Relaxed structures: CuHFCl

Biaxial strain was applied to CuHFCl in the (0001) plane. Positive strain is tensile. Indices refer to the conventional cell of the ordered crystal (R3m). The atoms and the rest of the lattice relaxed, so that the only stress is the imposed one.

CuHFCl (R3m), -1% biaxial strain in the (0001) plane, relaxed in PBE+D3(BJ) (doubtful):
{"group": "R3m", "cell": {"a": 3.815, "c": 16.329}, "sites": [["Cl", "3a", 0, 0, 0.6127], ["Cu", "3a", 0, 0, 0.9696], ["F", "3a", 0, 0, 0.4296], ["H", "3a", 0, 0, 0.4881]]}

CuHFCl (R3m), +1% biaxial strain in the (0001) plane, relaxed in PBE+D3(BJ) (doubtful):
{"group": "R3m", "cell": {"a": 3.892, "c": 16.196}, "sites": [["Cl", "3a", 0, 0, 0.3852], ["Cu", "3a", 0, 0, 0.0333], ["F", "3a", 0, 0, 0.5703], ["H", "3a", 0, 0, 0.5113]]}

CuHFCl (R3m), +2% biaxial strain in the (0001) plane, relaxed in PBE+D3(BJ) (doubtful):
{"group": "R3m", "cell": {"a": 3.93, "c": 16.123}, "sites": [["Cl", "3a", 0, 0, 0.3844], ["Cu", "3a", 0, 0, 0.0342], ["F", "3a", 0, 0, 0.5704], ["H", "3a", 0, 0, 0.5111]]}

CuHFCl (R3m), +2% biaxial strain in the (0001) plane, other dimensions held, relaxed in PBE+D3(BJ) (doubtful):
{"group": "R3m", "cell": {"a": 3.93, "c": 16.266}, "sites": [["Cl", "3a", 0, 0, 0.3846], ["Cu", "3a", 0, 0, 0.0346], ["F", "3a", 0, 0, 0.5698], ["H", "3a", 0, 0, 0.5111]]}
